Crystal record: VMoSi4C6 (P3m1)

VMoSi4C6 was built from WMoSi4C6 (P3m1; itself made from SiC by substitution) by replacing W by Cr, then replacing Cr by V.

r2SCAN: meta-GGA DFT (our DFT code), gave the structure
HSE06: hybrid DFT (our DFT code), relaxed for itself
PBEsol: plane-wave DFT (our DFT code), relaxed for itself

Computing times, on virtual CPUs of a shared AMD EPYC server
Method | k-points | One run
r2SCAN (our DFT code) | 11×11×2 | 52 s on 1 CPU
PBEsol (our DFT code) | 11×11×2 | 24 s on 1 CPU
r2SCAN+SOC (VASP) | 11×11×2 | not given
HISS (our DFT code) | 10×10×2 | 1.9 min on 2 CPUs
HSE06 (our DFT code) | 10×10×2 | 1.9 min on 2 CPUs
PBEsol+DMFT (w2dynamics) | 14×14×2 | not given
One run is the wall time to compute the 12-atom cell from scratch, at fixed geometry with those k-points, plus any analysis of its bands, orbitals and charges, which differs between methods. DMFT's k-points and times are for primitive cells, which can have fewer atoms, and one run covers its bands and all the iterations of its loop.

The formation energy's elemental references include diamond-cubic C. HSE06 tends to make a metal's bands too wide and its moments too large, so a GGA is often nearer to measurement. The density of states is a broadened average over interpolated bands, and can be 20% or more from the value at the Fermi level itself.

The crystal is trigonal, P3m1 (No. 156), with a = 3.094 Å, c = 15.853 Å. Its sites are C 1b (1/3, 2/3, 0.8794), 1b (1/3, 2/3, 0.3705), 1c (2/3, 1/3, 0.7215), 1a (0, 0, 0.2120), 1a (0, 0, 0.5290), 1c (2/3, 1/3, 0.0374); Si 1c (2/3, 1/3, 0.8421), 1a (0, 0, 0.3327), 1b (1/3, 2/3, 0.4921), 1b (1/3, 2/3, 0.0015); Mo 1a (0, 0, 0.6631); V 1c (2/3, 1/3, 0.1649).

At 0 K, r2SCAN finds no imaginary vibration at the zone centre.

Property | r2SCAN | HSE06 | PBEsol
Formation energy (eV/atom) | −0.043 | 0.033 | 0.045
Volume per atom (Å³) | 10.95 | 10.84 | 10.87
Bulk modulus (GPa) | n/a | 230 | 220
Density of states within 0.4 eV of E_F (states/eV per atom) | 0.32 | 0.21 | 0.35
Shear modulus (GPa) | n/a | 140 | 121
Debye temperature from elasticity (K) | n/a | 859 | 802

It has no band gap in r2SCAN, and the states at the Fermi level are mainly V d and Mo d. It has none in HISS or HSE06 either. Dynamical mean-field theory (PBEsol+DMFT in w2dynamics; U = 3.2 eV and J = 0.53 eV on Mo d; U = 4.9 eV and J = 0.64 eV on V d) describes the paramagnet at 600 K. Such results depend on U and J. The paramagnet is a Fermi liquid. It has a mass enhancement of 1.2 and no large unscreened d moment.